Relaxed structures: YCu2Sb2S2O4

In YCu2Sb2S2O4, one S atom in 8 was replaced by P or Br. All runs used one cell of 44 atoms, in which the atoms and the lattice relaxed.

YCu2Sb2S2O4 (started in I4/mmm), relaxed in HSE06+D3(BJ):
{"group": "C2/m", "cell": {"a": 5.241, "b": 5.241, "c": 11.729, "beta": 102.8}, "sites": [["Cu", "4h", 0, 0.2499, 0.5], ["O", "8j", 0.1893, 0.2501, 0.8782], ["S", "4i", 0.1896, 0, 0.3782], ["Sb", "4i", 0.1056, 0.5, 0.2138], ["Y", "2a", 0, 0, 0]]}

P substituting for S in YCu2Sb2S2O4 (I4/mmm), 1 in 8, relaxed in r2SCAN+D3(BJ):
44
Lattice="0 -7.4679 0 7.4679 0 0 -1.867 -1.867 11.6985" pbc="T T T"
Y 0 -7.468 0.018
Y 0 -3.734 0
Y 3.734 0 0
O 1.871 -7.468 1.414
O 5.597 -7.468 1.414
O 0 -5.597 1.414
O 3.734 -5.603 1.392
O 1.865 -3.734 1.392
O 5.603 -3.734 1.393
O 0 -1.871 1.414
O 3.734 -1.865 1.393
Sb 1.878 -5.59 2.464
Sb 5.59 -5.59 2.464
Sb 1.878 -1.878 2.464
Sb 5.59 -1.878 2.464
S 0 -7.468 4.444
P 3.733 -3.734 4.432
S 3.734 -7.468 4.486
S 0 -3.734 4.486
Cu 3.734 -5.546 5.842
Cu 1.922 -3.734 5.842
Cu 5.545 -3.734 5.841
Cu 3.734 -1.923 5.841
Cu 1.846 -7.468 5.852
Cu 5.621 -7.467 5.851
Cu 0 -5.622 5.852
Cu 0 -1.846 5.851
S 1.873 -5.595 7.237
S 5.595 -5.595 7.237
S 1.873 -1.873 7.237
S 5.595 -1.873 7.236
Sb -0.003 -7.471 9.243
Sb 3.737 -7.471 9.239
Sb -0.003 -3.731 9.239
Sb 3.737 -3.731 9.237
O 1.865 -7.469 10.289
O 5.603 -7.47 10.3
O -0.001 -5.603 10.289
O 3.735 -5.605 10.289
O 1.863 -3.733 10.289
O 5.604 -3.732 10.3
O -0.002 -1.865 10.3
O 3.736 -1.863 10.3
Y 1.867 -5.601 11.688

P substituting for S in YCu2Sb2S2O4 (I4/mmm), 1 in 8, relaxed in rVV10:
44
Lattice="0 -7.6195 0 7.6195 0 0 -1.9049 -1.9049 11.9651" pbc="T T T"
Y 0 -7.62 0.008
O 1.907 -7.62 1.415
O 5.712 -7.62 1.415
O 0 -5.712 1.415
O 3.81 -5.717 1.4
O 1.903 -3.81 1.4
O 5.716 -3.81 1.4
O 0 -1.907 1.415
O 3.81 -1.903 1.4
Sb 1.912 -5.707 2.487
Sb 5.707 -5.708 2.487
Sb 1.912 -1.912 2.487
Sb 5.708 -1.912 2.488
S 0 -7.619 4.559
S 3.81 -7.619 4.592
S 0 -3.81 4.592
P 3.809 -3.81 4.558
Cu 1.89 -7.619 5.99
Cu 5.73 -7.619 5.989
Cu 0 -5.73 5.99
Cu 3.81 -5.659 5.977
Cu 1.96 -3.81 5.977
Cu 5.659 -3.81 5.976
Cu 3.81 -1.96 5.976
Cu 0 -1.89 5.989
S 1.908 -5.712 7.407
S 5.712 -5.712 7.406
S 1.908 -1.908 7.406
S 5.712 -1.908 7.406
Sb -0.002 -7.622 9.477
Sb 3.812 -7.622 9.474
Sb -0.002 -3.808 9.474
Sb 3.812 -3.808 9.472
O 1.904 -7.62 10.548
O 0 -5.716 10.548
O 3.81 -5.717 10.548
O 1.902 -3.81 10.548
O 5.716 -7.621 10.556
O 5.717 -3.809 10.556
O -0.001 -1.904 10.556
O 3.811 -1.902 10.556
Y 1.905 -5.715 11.954
Y 5.714 -5.715 11.961
Y 1.905 -1.905 11.961

P substituting for S in YCu2Sb2S2O4 (I4/mmm), 1 in 8, relaxed in HSE06+D3(BJ):
44
Lattice="0 -7.3936 0.0002 7.3936 0 -0.0002 -1.8487 -1.8487 11.4353" pbc="T T T"
Y 0 -7.394 0.012
O 1.85 -7.394 1.413
O 5.543 -7.394 1.413
O 0 -5.543 1.413
O 3.697 -5.549 1.384
O 1.845 -3.697 1.384
O 5.549 -3.696 1.385
O 0 -1.85 1.413
O 3.697 -1.845 1.385
Sb 1.857 -5.537 2.457
Sb 5.537 -5.537 2.457
Sb 1.857 -1.856 2.457
Sb 5.537 -1.857 2.457
S 0.001 -7.393 4.26
S 3.697 -7.394 4.328
S 0 -3.697 4.328
P 3.697 -3.697 4.288
Cu 1.82 -7.393 5.715
Cu 5.575 -7.394 5.714
Cu 0 -5.574 5.715
Cu 3.697 -5.498 5.721
Cu 1.896 -3.697 5.721
Cu 5.497 -3.698 5.72
Cu 3.696 -1.896 5.72
Cu 0 -1.819 5.714
S 1.858 -5.536 7.118
S 5.536 -5.537 7.118
S 1.857 -1.857 7.118
S 5.535 -1.858 7.116
Sb -0.003 -7.396 8.99
Sb 3.698 -7.396 8.984
Sb -0.002 -3.695 8.984
Sb 3.698 -3.695 8.983
O 1.845 -7.394 10.033
O 5.548 -7.396 10.048
O 3.697 -5.55 10.035
O -0.001 -5.548 10.033
O 1.844 -3.697 10.035
O -0.002 -1.846 10.048
O 5.549 -3.695 10.05
O 3.698 -1.844 10.05
Y -1.849 -5.545 11.433
Y 1.848 -5.545 11.427
Y 1.848 -1.849 11.433

Br substituting for S in YCu2Sb2S2O4 (I4/mmm), 1 in 8, relaxed in r2SCAN+D3(BJ):
44
Lattice="0 -7.5234 0 7.5234 0 0 -1.8809 -1.8809 11.7517" pbc="T T T"
O 1.879 -7.524 1.375
O 5.645 -7.523 1.373
O 0 -5.645 1.375
O 3.762 -5.643 1.389
O 1.88 -3.762 1.389
O 5.643 -3.762 1.387
O 0 -1.879 1.373
O 3.761 -1.88 1.387
Sb 1.873 -5.651 2.423
Sb 5.651 -5.651 2.423
Sb 1.873 -1.873 2.423
Sb 5.651 -1.873 2.421
S 0 -7.524 4.432
Br 3.762 -3.762 4.443
S 3.762 -7.524 4.454
S 0 -3.762 4.454
Cu 1.853 -7.524 5.79
Cu 5.671 -7.524 5.791
Cu 0 -5.671 5.79
Cu 0 -1.852 5.791
Cu 3.762 -5.918 6.118
Cu 1.605 -3.762 6.118
Cu 5.919 -3.762 6.121
Cu 3.762 -1.604 6.121
S 1.85 -5.673 7.278
S 5.673 -5.674 7.278
S 1.85 -1.85 7.278
S 5.674 -1.85 7.279
Sb 0.002 -7.521 9.282
Sb 3.759 -7.521 9.294
Sb 0.002 -3.764 9.294
Sb 3.76 -3.764 9.285
O 1.878 -7.523 10.343
O 5.645 -7.522 10.335
O 0.001 -5.645 10.343
O 3.761 -5.64 10.338
O 1.883 -3.763 10.338
O 5.64 -3.763 10.33
O 0.001 -1.878 10.335
O 3.76 -1.883 10.33
Y 1.88 -5.643 11.738
Y 5.643 -5.643 11.73
Y 1.88 -1.88 11.73
Y 5.643 -1.88 11.718

Br substituting for S in YCu2Sb2S2O4 (I4/mmm), 1 in 8, relaxed in rVV10:
44
Lattice="0 -7.6756 0 7.6756 0 0 -1.919 -1.919 12.0109" pbc="T T T"
O 1.919 -7.676 1.386
O 5.756 -7.675 1.383
O 0 -5.757 1.386
O 3.838 -5.756 1.395
O 1.919 -3.838 1.395
O 5.756 -3.839 1.393
O 0.001 -1.919 1.383
O 3.837 -1.92 1.393
Sb 1.917 -5.759 2.457
Sb 5.759 -5.759 2.456
Sb 1.917 -1.917 2.456
Sb 5.758 -1.917 2.454
S 0 -7.675 4.51
S 3.838 -7.676 4.536
S 0 -3.837 4.536
Br 3.838 -3.837 4.504
Cu 1.886 -7.675 5.883
Cu 5.79 -7.675 5.883
Cu 0 -5.789 5.883
Cu 0 -1.886 5.883
Cu 3.838 -6.08 6.295
Cu 1.595 -3.837 6.295
Cu 6.081 -3.837 6.295
Cu 3.838 -1.595 6.295
S 1.886 -5.789 7.426
S 5.79 -5.789 7.427
S 1.886 -1.886 7.427
S 5.79 -1.886 7.427
Sb 0 -7.676 9.519
Sb 3.837 -7.676 9.534
Sb 0 -3.839 9.534
Sb 3.837 -3.839 9.523
O 1.915 -7.676 10.596
O 5.761 -7.676 10.59
O 0 -5.761 10.596
O 3.837 -5.755 10.591
O 1.921 -3.838 10.591
O 5.755 -3.838 10.585
O 0 -1.915 10.59
O 3.837 -1.921 10.585
Y 1.917 -5.758 11.999
Y 5.758 -5.758 11.998
Y 1.917 -1.918 11.998
Y 5.758 -1.918 11.994

Br substituting for S in YCu2Sb2S2O4 (I4/mmm), 1 in 8, relaxed in HSE06+D3(BJ):
44
Lattice="0.0001 -7.4495 0 7.4495 -0.0001 0 -1.8624 -1.8624 11.5027" pbc="T T T"
O 1.859 -7.45 1.366
O 5.59 -7.449 1.365
O 0 -5.591 1.366
O 3.725 -5.589 1.381
O 1.861 -3.725 1.381
O 5.588 -3.725 1.38
O 0 -1.859 1.365
O 3.724 -1.861 1.38
Sb 1.852 -5.598 2.409
Sb 5.598 -5.598 2.409
Sb 1.852 -1.852 2.409
Sb 5.598 -1.852 2.408
S 0 -7.45 4.316
S 3.725 -7.449 4.334
S 0 -3.725 4.334
Br 3.725 -3.724 4.32
Cu 1.837 -7.45 5.688
Cu 5.613 -7.45 5.688
Cu 0 -5.612 5.688
Cu 0 -1.837 5.688
Cu 3.725 -5.804 5.956
Cu 1.646 -3.725 5.956
Cu 5.806 -3.725 5.958
Cu 3.725 -1.644 5.958
S 1.835 -5.614 7.187
S 5.614 -5.615 7.187
S 1.835 -1.835 7.187
S 5.615 -1.835 7.187
Sb 0.003 -7.447 9.036
Sb 3.722 -7.447 9.047
Sb 0.003 -3.728 9.047
Sb 3.722 -3.728 9.037
O 1.859 -7.449 10.1
O 5.591 -7.448 10.092
O 0.001 -5.591 10.1
O 3.724 -5.586 10.098
O 1.864 -3.726 10.098
O 5.586 -3.726 10.09
O 0.001 -1.859 10.092
O 3.723 -1.864 10.09
Y 1.862 -5.588 11.482
Y 5.588 -5.588 11.473
Y 1.862 -1.862 11.473
Y 5.588 -1.862 11.458
